Relaxed structures: NbW3

In NbW3, one Nb atom in 8 was replaced by Ti, Mn or Sn. All runs used one cell of 32 atoms, in which the atoms and the lattice relaxed.

NbW3 (P42/mmc), relaxed in r2SCAN+rVV10:
{"group": "P4_2/mmc", "cell": {"a": 5.108, "c": 5.047}, "sites": [["Nb", "2e", 0, 0, 0.25], ["W", "2d", 0, 0.5, 0.5], ["W", "4m", 0.2508, 0.5, 0]]}

NbW3 (P42/mmc), relaxed in HSE06:
{"group": "P4_2/mmc", "cell": {"a": 5.108, "c": 5.045}, "sites": [["Nb", "2e", 0, 0, 0.25], ["W", "2d", 0, 0.5, 0.5], ["W", "4m", 0.2506, 0.5, 0]]}

NbW3 (P42/mmc), relaxed in HSE12s:
{"group": "P4_2/mmc", "cell": {"a": 5.101, "c": 5.041}, "sites": [["Nb", "2e", 0, 0, 0.25], ["W", "2d", 0, 0.5, 0.5], ["W", "4m", 0.2506, 0.5, 0]]}

Ti substituting for Nb in NbW3 (P42/mmc), 1 in 8, relaxed in r2SCAN:
{"group": "I-4m2", "cell": {"a": 10.229, "c": 10.108}, "sites": [["Nb", "2a", 0, 0, 0], ["Nb", "2c", 0, 0.5, 0.25], ["Nb", "2d", 0, 0.5, 0.75], ["Nb", "4e", 0, 0, 0.25], ["Nb", "4f", 0, 0.5, 0], ["Ti", "2b", 0, 0, 0.5], ["W", "8i", 0, 0.2486, 0.3753], ["W", "8i", 0, 0.25, 0.8748], ["W", "16j", 0.1252, 0.249, 0.6248], ["W", "16j", 0.1255, 0.2499, 0.125]]}

Ti substituting for Nb in NbW3 (P42/mmc), 1 in 8, relaxed in PBEsol:
{"group": "I-4m2", "cell": {"a": 10.179, "c": 10.049}, "sites": [["Nb", "2a", 0, 0, 0], ["Nb", "2c", 0, 0.5, 0.25], ["Nb", "2d", 0, 0.5, 0.75], ["Nb", "4e", 0, 0, 0.2509], ["Nb", "4f", 0, 0.5, 0.0001], ["Ti", "2b", 0, 0, 0.5], ["W", "8i", 0, 0.2488, 0.3754], ["W", "8i", 0, 0.25, 0.8748], ["W", "16j", 0.1252, 0.2491, 0.6247], ["W", "16j", 0.1254, 0.2498, 0.125]]}

Ti substituting for Nb in NbW3 (P42/mmc), 1 in 8, relaxed in r2SCAN+rVV10:
{"group": "I-4m2", "cell": {"a": 10.205, "c": 10.082}, "sites": [["Nb", "2a", 0, 0, 0], ["Nb", "2c", 0, 0.5, 0.25], ["Nb", "2d", 0, 0.5, 0.75], ["Nb", "4e", 0, 0, 0.2501], ["Nb", "4f", 0, 0.5, 0], ["Ti", "2b", 0, 0, 0.5], ["W", "8i", 0, 0.2486, 0.3754], ["W", "8i", 0, 0.25, 0.8748], ["W", "16j", 0.1252, 0.249, 0.6248], ["W", "16j", 0.1255, 0.2499, 0.125]]}

Ti substituting for Nb in NbW3 (P42/mmc), 1 in 8, relaxed in HSE06:
{"group": "I-4m2", "cell": {"a": 10.202, "c": 10.085}, "sites": [["Nb", "2a", 0, 0, 0], ["Nb", "2c", 0, 0.5, 0.25], ["Nb", "2d", 0, 0.5, 0.75], ["Nb", "4e", 0, 0, 0.2482], ["Nb", "4f", 0, 0.5, 0.5003], ["Ti", "2b", 0, 0, 0.5], ["W", "8i", 0, 0.2483, 0.3753], ["W", "8i", 0, 0.2501, 0.8748], ["W", "16j", 0.1251, 0.2488, 0.6248], ["W", "16j", 0.1254, 0.25, 0.1249]]}

Ti substituting for Nb in NbW3 (P42/mmc), 1 in 8, relaxed in HSE12s:
{"group": "I-4m2", "cell": {"a": 10.188, "c": 10.078}, "sites": [["Nb", "2a", 0, 0, 0], ["Nb", "2c", 0, 0.5, 0.25], ["Nb", "2d", 0, 0.5, 0.75], ["Nb", "4e", 0, 0, 0.2479], ["Nb", "4f", 0, 0.5, 0.5003], ["Ti", "2b", 0, 0, 0.5], ["W", "8i", 0, 0.2482, 0.3753], ["W", "8i", 0, 0.2501, 0.8748], ["W", "16j", 0.1251, 0.2487, 0.6249], ["W", "16j", 0.1254, 0.2501, 0.1249]]}

Mn substituting for Nb in NbW3 (P42/mmc), 1 in 8, relaxed in r2SCAN:
{"group": "I-4m2", "cell": {"a": 10.201, "c": 10.079}, "sites": [["Mn", "2b", 0, 0, 0.5], ["Nb", "2a", 0, 0, 0], ["Nb", "2c", 0, 0.5, 0.25], ["Nb", "2d", 0, 0.5, 0.75], ["Nb", "4e", 0, 0, 0.2604], ["Nb", "4f", 0, 0.5, 0.0025], ["W", "8i", 0, 0.2448, 0.378], ["W", "8i", 0, 0.2491, 0.8756], ["W", "16j", 0.1251, 0.2499, 0.1261], ["W", "16j", 0.1254, 0.2498, 0.6259]]}

Mn substituting for Nb in NbW3 (P42/mmc), 1 in 8, relaxed in PBEsol:
{"group": "I-4m2", "cell": {"a": 10.151, "c": 10.024}, "sites": [["Mn", "2b", 0, 0, 0.5], ["Nb", "2a", 0, 0, 0], ["Nb", "2c", 0, 0.5, 0.25], ["Nb", "2d", 0, 0.5, 0.75], ["Nb", "4e", 0, 0, 0.2599], ["Nb", "4f", 0, 0.5, 0.0022], ["W", "8i", 0, 0.245, 0.3779], ["W", "8i", 0, 0.2492, 0.8756], ["W", "16j", 0.1251, 0.25, 0.126], ["W", "16j", 0.1253, 0.2498, 0.6259]]}

Mn substituting for Nb in NbW3 (P42/mmc), 1 in 8, relaxed in r2SCAN+rVV10:
{"group": "I-4m2", "cell": {"a": 10.176, "c": 10.053}, "sites": [["Mn", "2b", 0, 0, 0.5], ["Nb", "2a", 0, 0, 0], ["Nb", "2c", 0, 0.5, 0.25], ["Nb", "2d", 0, 0.5, 0.75], ["Nb", "4e", 0, 0, 0.2603], ["Nb", "4f", 0, 0.5, 0.0024], ["W", "8i", 0, 0.2448, 0.378], ["W", "8i", 0, 0.2491, 0.8756], ["W", "16j", 0.1251, 0.2499, 0.1261], ["W", "16j", 0.1254, 0.2498, 0.6259]]}

Mn substituting for Nb in NbW3 (P42/mmc), 1 in 8, relaxed in HSE06:
{"group": "I-4m2", "cell": {"a": 10.174, "c": 10.054}, "sites": [["Mn", "2b", 0, 0, 0.5], ["Nb", "2a", 0, 0, 0], ["Nb", "2c", 0, 0.5, 0.25], ["Nb", "2d", 0, 0.5, 0.75], ["Nb", "4e", 0, 0, 0.2617], ["Nb", "4f", 0, 0.5, 0.0032], ["W", "8i", 0, 0.2442, 0.378], ["W", "8i", 0, 0.2489, 0.8756], ["W", "16j", 0.1249, 0.2497, 0.1262], ["W", "16j", 0.1256, 0.25, 0.626]]}

Mn substituting for Nb in NbW3 (P42/mmc), 1 in 8, relaxed in HSE12s:
{"group": "I-4m2", "cell": {"a": 10.163, "c": 10.047}, "sites": [["Mn", "2b", 0, 0, 0.5], ["Nb", "2a", 0, 0, 0], ["Nb", "2c", 0, 0.5, 0.25], ["Nb", "2d", 0, 0.5, 0.75], ["Nb", "4e", 0, 0, 0.2617], ["Nb", "4f", 0, 0.5, 0.0032], ["W", "8i", 0, 0.244, 0.378], ["W", "8i", 0, 0.2488, 0.8756], ["W", "16j", 0.1248, 0.2497, 0.1261], ["W", "16j", 0.1258, 0.2498, 0.6261]]}

Sn substituting for Nb in NbW3 (P42/mmc), 1 in 8, relaxed in r2SCAN:
{"group": "I-4m2", "cell": {"a": 10.229, "c": 10.182}, "sites": [["Nb", "2a", 0, 0, 0], ["Nb", "2c", 0, 0.5, 0.25], ["Nb", "2d", 0, 0.5, 0.75], ["Nb", "4e", 0, 0, 0.2409], ["Nb", "4f", 0, 0.5, 0.0003], ["Sn", "2b", 0, 0, 0.5], ["W", "8i", 0, 0.249, 0.3744], ["W", "8i", 0, 0.2506, 0.8756], ["W", "16j", 0.1249, 0.251, 0.1247], ["W", "16j", 0.1265, 0.2503, 0.6261]]}

Sn substituting for Nb in NbW3 (P42/mmc), 1 in 8, relaxed in PBEsol:
{"group": "I-4m2", "cell": {"a": 10.179, "c": 10.125}, "sites": [["Nb", "2a", 0, 0, 0], ["Nb", "2c", 0, 0.5, 0.25], ["Nb", "2d", 0, 0.5, 0.75], ["Nb", "4e", 0, 0, 0.2412], ["Nb", "4f", 0, 0.5, 0.0005], ["Sn", "2b", 0, 0, 0.5], ["W", "8i", 0, 0.2493, 0.3744], ["W", "8i", 0, 0.2507, 0.8757], ["W", "16j", 0.125, 0.2509, 0.1248], ["W", "16j", 0.1264, 0.2508, 0.626]]}

Sn substituting for Nb in NbW3 (P42/mmc), 1 in 8, relaxed in r2SCAN+rVV10:
{"group": "I-4m2", "cell": {"a": 10.204, "c": 10.155}, "sites": [["Nb", "2a", 0, 0, 0], ["Nb", "2c", 0, 0.5, 0.25], ["Nb", "2d", 0, 0.5, 0.75], ["Nb", "4e", 0, 0, 0.2411], ["Nb", "4f", 0, 0.5, 0.0003], ["Sn", "2b", 0, 0, 0.5], ["W", "8i", 0, 0.249, 0.3744], ["W", "8i", 0, 0.2506, 0.8756], ["W", "16j", 0.1249, 0.251, 0.1247], ["W", "16j", 0.1265, 0.2503, 0.6261]]}

Sn substituting for Nb in NbW3 (P42/mmc), 1 in 8, relaxed in HSE06:
{"group": "I-4m2", "cell": {"a": 10.204, "c": 10.154}, "sites": [["Nb", "2a", 0, 0, 0], ["Nb", "2c", 0, 0.5, 0.25], ["Nb", "2d", 0, 0.5, 0.75], ["Nb", "4e", 0, 0, 0.2405], ["Nb", "4f", 0, 0.5, 0], ["Sn", "2b", 0, 0, 0.5], ["W", "8i", 0, 0.249, 0.3742], ["W", "8i", 0, 0.2504, 0.8755], ["W", "16j", 0.1246, 0.2511, 0.1247], ["W", "16j", 0.1266, 0.25, 0.6262]]}

Sn substituting for Nb in NbW3 (P42/mmc), 1 in 8, relaxed in HSE12s:
{"group": "I-4m2", "cell": {"a": 10.19, "c": 10.144}, "sites": [["Nb", "2a", 0, 0, 0], ["Nb", "2c", 0, 0.5, 0.25], ["Nb", "2d", 0, 0.5, 0.75], ["Nb", "4e", 0, 0, 0.2404], ["Nb", "4f", 0, 0.5, 0.0001], ["Sn", "2b", 0, 0, 0.5], ["W", "8i", 0, 0.2489, 0.3742], ["W", "8i", 0, 0.2504, 0.8755], ["W", "16j", 0.1246, 0.2511, 0.1247], ["W", "16j", 0.1266, 0.25, 0.6263]]}
